Relaxed structures: Ta4VC5

Biaxial strain was applied to Ta4VC5 in the (0001) plane. Positive strain is tensile. Indices refer to the conventional cell of the ordered crystal (R-3m). On the cubic axes of the simpler crystal in which V and Ta aren't told apart, (0001) is of the type {111}. The atoms and the rest of the lattice relaxed, so that the only stress is the imposed one.

Ta4VC5 (R-3m), relaxed in PBE (VASP):
{"group": "R-3m", "cell": {"a": 3.136, "c": 38.1}, "sites": [["C", "3a", 0, 0, 0], ["C", "6c", 0, 0, 0.1971], ["C", "6c", 0, 0, 0.4018], ["Ta", "6c", 0, 0, 0.103], ["Ta", "6c", 0, 0, 0.2995], ["V", "3b", 0, 0, 0.5]]}

Ta4VC5 (R-3m), -1% biaxial strain in the (0001) plane, relaxed in PBE (VASP):
{"group": "R-3m", "cell": {"a": 3.105, "c": 38.387}, "sites": [["C", "3a", 0, 0, 0], ["C", "6c", 0, 0, 0.197], ["C", "6c", 0, 0, 0.4018], ["Ta", "6c", 0, 0, 0.1028], ["Ta", "6c", 0, 0, 0.2994], ["V", "3b", 0, 0, 0.5]]}

Ta4VC5 (R-3m), +1% biaxial strain in the (0001) plane, relaxed in PBE (VASP):
{"group": "R-3m", "cell": {"a": 3.168, "c": 37.81}, "sites": [["C", "3a", 0, 0, 0], ["C", "6c", 0, 0, 0.1973], ["C", "6c", 0, 0, 0.4018], ["Ta", "6c", 0, 0, 0.1032], ["Ta", "6c", 0, 0, 0.2997], ["V", "3b", 0, 0, 0.5]]}

Ta4VC5 (R-3m), +2% biaxial strain in the (0001) plane, relaxed in PBE (VASP):
{"group": "R-3m", "cell": {"a": 3.199, "c": 37.524}, "sites": [["C", "3a", 0, 0, 0], ["C", "6c", 0, 0, 0.1974], ["C", "6c", 0, 0, 0.4019], ["Ta", "6c", 0, 0, 0.1034], ["Ta", "6c", 0, 0, 0.2999], ["V", "3b", 0, 0, 0.5]]}

Ta4VC5 (R-3m), +2% biaxial strain in the (0001) plane, other dimensions held, relaxed in PBE (VASP):
{"group": "R-3m", "cell": {"a": 3.199, "c": 38.098}, "sites": [["C", "3a", 0, 0, 0], ["C", "6c", 0, 0, 0.1975], ["C", "6c", 0, 0, 0.4018], ["Ta", "6c", 0, 0, 0.1032], ["Ta", "6c", 0, 0, 0.2999], ["V", "3b", 0, 0, 0.5]]}
